Crystal record: HfMoSn3Se10 (Cm)

The starting structure is that of SnSe2 (P-3m1), with 1/5 of the Sn replaced by Hf and 1/5 of the Sn replaced by Mo in one ordered arrangement.

Our DFT code relaxed the cell in r2SCAN+rVV10, with our DFT code's soft PAW datasets, plane waves to 500 eV, Gaussian smearing of 0.1 eV. That geometry also served for TM (VASP) and vdW-DF-cx (VASP). A copy was also relaxed with rVV10 (our DFT code).

Computing times, on virtual CPUs of a shared AMD EPYC server
Method | k-points | One run
r2SCAN+rVV10 (our DFT code) | 8×4×8 | 2.1 min on 6 CPUs
r2SCAN+rVV10 (VASP) | 8×4×8 | not given
rVV10 (our DFT code) | 8×4×8 | 2.6 min on 4 CPUs
vdW-DF-cx (VASP) | 8×4×8 | not given
TM (VASP) | 8×4×8 | not given
r2SCAN+rVV10+SOC (our DFT code) | 8×4×8 | 3.2 min on 16 CPUs
One run is the wall time to compute the 15-atom cell from scratch, at fixed geometry with those k-points, plus any analysis of its bands, orbitals and charges, which differs between methods.

TM is Tao and Mo's meta-GGA, which comes from an expansion of the density matrix. The density of states is a broadened average over interpolated bands, and can be 20% or more from the value at the Fermi level itself.

data_HfMoSn3Se10
_symmetry_space_group_name_H-M 'Cm'
_symmetry_Int_Tables_number 8
_cell_length_a 23.235
_cell_length_b 3.71
_cell_length_c 8.99
_cell_angle_alpha 90
_cell_angle_beta 104.41
_cell_angle_gamma 90
loop_
_atom_site_label
_atom_site_fract_x
_atom_site_fract_y
_atom_site_fract_z
Se1 0.3876 0 0.4626
Se2 0.0108 0 0.7227
Se3 0.9864 0 0.3003
Se4 0.6132 0 0.5127
Se5 0.5798 0 0.0914
Se6 0.2127 0 0.3049
Se7 0.1837 0 0.8866
Se8 0.8285 0 0.1172
Se9 0.7845 0 0.6804
Se10 0.4127 0 0.9182
Mo1 0.4109 0 0.2037
Sn1 0.5972 0 0.803
Sn2 0.1989 0 0.597
Sn3 0.798 0 0.3871
Hf1 0.995 0 0.0121

Property | r2SCAN+rVV10 | rVV10 | TM | vdW-DF-cx
Formation energy (eV/atom) | −0.621 | −0.470 | n/a | n/a
Volume per atom (Å³) | 25.02 | 25.80 | n/a | n/a
Density of states within 0.4 eV of E_F (states/eV per atom) | 0.30 | 0.41 | 0.34 | 0.36

It has no band gap in r2SCAN+rVV10, and the states at the Fermi level are mainly Mo d and Se p.